Relaxed structures: Zn2SeTe

The Se and Te atoms of Zn2SeTe were arranged in different patterns on the sites that they share. All patterns used one cell of 16 atoms with 8 of these sites, and the atoms and the lattice relaxed.

Zn2SeTe (Cm), relaxed in PBEsol (Quantum ESPRESSO):
{"group": "Cm", "cell": {"a": 7.159, "b": 4.133, "c": 6.795, "beta": 90.0}, "sites": [["Se", "2a", 0.3334, 0, 0.3762], ["Te", "2a", 0.1666, 0.5, 0.8719], ["Zn", "2a", 0.1667, 0.5, 0.4845], ["Zn", "2a", 0.3333, 0, 0.0174]]}

Zn2SeTe (Pmc21), Pm order with 67% unlike pairs, relaxed in PBEsol (Quantum ESPRESSO):
{"group": "Pmc2_1", "cell": {"a": 4.134, "b": 7.142, "c": 6.79}, "sites": [["Se", "2a", 0, 0.1632, 0.1251], ["Te", "2b", 0.5, 0.3301, 0.6264], ["Zn", "2a", 0, 0.1526, 0.486], ["Zn", "2b", 0.5, 0.3189, 0.0125]]}

Zn2SeTe (P1), relaxed in PBEsol (Quantum ESPRESSO):
16
Lattice="-3.5759 -6.792 2.0567 3.5768 -6.793 -2.0584 7.1656 0 4.1373" pbc="T T T"
Se 2.384 -11.089 0.008
Te 4.766 -7.697 0.019
Te 2.402 -4.202 -0.024
Zn 2.344 -6.797 0.077
Zn 1.256 -10.072 1.961
Zn -1.157 -6.776 2.005
Te 5.985 -4.202 2.045
Se 5.967 -11.089 2.076
Te 8.349 -7.697 2.088
Se 1.194 -7.596 2.07
Zn 5.927 -6.797 2.146
Zn 1.147 -3.506 2.151
Zn 4.839 -10.072 4.03
Se 4.776 -7.596 4.139
Zn 2.426 -6.776 4.074
Zn 4.729 -3.506 4.219

Zn2SeTe (Pmn21), Pm order with 50% unlike pairs, relaxed in PBEsol (Quantum ESPRESSO):
{"group": "Pmn2_1", "cell": {"a": 4.13, "b": 7.152, "c": 6.78}, "sites": [["Se", "2a", 0, 0.074, 0.6213], ["Te", "2a", 0, 0.4108, 0.1294], ["Zn", "2a", 0, 0.0701, 0.9855], ["Zn", "2a", 0, 0.3988, 0.5139]]}
